Relaxed structures: AgCl

In AgCl, every Cl atom was replaced by Br or I. Each began in the structure of AgCl, and the atoms and the lattice relaxed within its symmetry.

AgI (Fm-3m), relaxed in r2SCAN+D3(BJ) (VASP):
{"group": "Fm-3m", "cell": {"a": 6.069}, "sites": [["Ag", "4a", 0, 0, 0], ["I", "4b", 0, 0, 0.5]]}

AgI (Fm-3m), relaxed in LDA (CP2K):
{"group": "Fm-3m", "cell": {"a": 5.955}, "sites": [["Ag", "4a", 0, 0, 0], ["I", "4b", 0, 0, 0.5]]}

AgBr (Fm-3m), held on the lattice of AgCl, relaxed in r2SCAN+D3(BJ) (VASP):
{"group": "Fm-3m", "cell": {"a": 5.499}, "sites": [["Ag", "4a", 0, 0, 0], ["Br", "4b", 0, 0, 0.5]]}

AgBr (Fm-3m), held on the lattice of AgCl, relaxed in LDA (CP2K):
{"group": "Fm-3m", "cell": {"a": 5.387}, "sites": [["Ag", "4a", 0, 0, 0], ["Br", "4b", 0, 0, 0.5]]}
